Relaxed structures: TaWSe4

Biaxial strain was applied to TaWSe4 in the (0001) plane. Positive strain is tensile. The atoms and the rest of the lattice relaxed, so that the only stress is the imposed one.

TaWSe4 (P-3m1), -0.5% biaxial strain in the (0001) plane, relaxed in r2SCAN+D3(BJ) (VASP):
{"group": "P-3m1", "cell": {"a": 3.359, "c": 25.996}, "sites": [["Se", "2d", "1/3", "2/3", 0.0606], ["Se", "2d", "1/3", "2/3", 0.1906], ["Se", "2d", "1/3", "2/3", 0.5613], ["Se", "2d", "1/3", "2/3", 0.6878], ["Ta", "2d", "1/3", "2/3", 0.8744], ["W", "2d", "1/3", "2/3", 0.3755]]}

TaWSe4 (P-3m1), -0.5% biaxial strain in the (0001) plane, relaxed in rev-vdW-DF2 (VASP):
{"group": "P-3m1", "cell": {"a": 3.36, "c": 26.008}, "sites": [["Se", "2d", "1/3", "2/3", 0.0597], ["Se", "2d", "1/3", "2/3", 0.1914], ["Se", "2d", "1/3", "2/3", 0.5606], ["Se", "2d", "1/3", "2/3", 0.6887], ["Ta", "2d", "1/3", "2/3", 0.8745], ["W", "2d", "1/3", "2/3", 0.3754]]}

TaWSe4 (P-3m1), +0.5% biaxial strain in the (0001) plane, relaxed in r2SCAN+D3(BJ) (VASP):
{"group": "P-3m1", "cell": {"a": 3.393, "c": 25.915}, "sites": [["Se", "2d", "1/3", "2/3", 0.0608], ["Se", "2d", "1/3", "2/3", 0.1904], ["Se", "2d", "1/3", "2/3", 0.5614], ["Se", "2d", "1/3", "2/3", 0.6874], ["Ta", "2d", "1/3", "2/3", 0.8744], ["W", "2d", "1/3", "2/3", 0.3757]]}

TaWSe4 (P-3m1), +0.5% biaxial strain in the (0001) plane, relaxed in rev-vdW-DF2 (VASP):
{"group": "P-3m1", "cell": {"a": 3.394, "c": 25.928}, "sites": [["Se", "2d", "1/3", "2/3", 0.06], ["Se", "2d", "1/3", "2/3", 0.1912], ["Se", "2d", "1/3", "2/3", 0.5607], ["Se", "2d", "1/3", "2/3", 0.6883], ["Ta", "2d", "1/3", "2/3", 0.8744], ["W", "2d", "1/3", "2/3", 0.3755]]}

TaWSe4 (P-3m1), +1% biaxial strain in the (0001) plane, relaxed in r2SCAN+D3(BJ) (VASP):
{"group": "P-3m1", "cell": {"a": 3.41, "c": 25.877}, "sites": [["Se", "2d", "1/3", "2/3", 0.061], ["Se", "2d", "1/3", "2/3", 0.1903], ["Se", "2d", "1/3", "2/3", 0.5615], ["Se", "2d", "1/3", "2/3", 0.6872], ["Ta", "2d", "1/3", "2/3", 0.8744], ["W", "2d", "1/3", "2/3", 0.3757]]}

TaWSe4 (P-3m1), +1% biaxial strain in the (0001) plane, relaxed in rev-vdW-DF2 (VASP):
{"group": "P-3m1", "cell": {"a": 3.411, "c": 25.877}, "sites": [["Se", "2d", "1/3", "2/3", 0.0601], ["Se", "2d", "1/3", "2/3", 0.1911], ["Se", "2d", "1/3", "2/3", 0.5608], ["Se", "2d", "1/3", "2/3", 0.6881], ["Ta", "2d", "1/3", "2/3", 0.8744], ["W", "2d", "1/3", "2/3", 0.3756]]}

TaWSe4 (P-3m1), +1% biaxial strain in the (0001) plane, other dimensions held, relaxed in r2SCAN+D3(BJ) (VASP):
{"group": "P-3m1", "cell": {"a": 3.41, "c": 25.953}, "sites": [["Se", "2d", "1/3", "2/3", 0.0612], ["Se", "2d", "1/3", "2/3", 0.1902], ["Se", "2d", "1/3", "2/3", 0.5617], ["Se", "2d", "1/3", "2/3", 0.687], ["Ta", "2d", "1/3", "2/3", 0.8744], ["W", "2d", "1/3", "2/3", 0.3757]]}

TaWSe4 (P-3m1), +1% biaxial strain in the (0001) plane, other dimensions held, relaxed in rev-vdW-DF2 (VASP):
{"group": "P-3m1", "cell": {"a": 3.411, "c": 25.967}, "sites": [["Se", "2d", "1/3", "2/3", 0.0603], ["Se", "2d", "1/3", "2/3", 0.1909], ["Se", "2d", "1/3", "2/3", 0.561], ["Se", "2d", "1/3", "2/3", 0.6879], ["Ta", "2d", "1/3", "2/3", 0.8745], ["W", "2d", "1/3", "2/3", 0.3756]]}
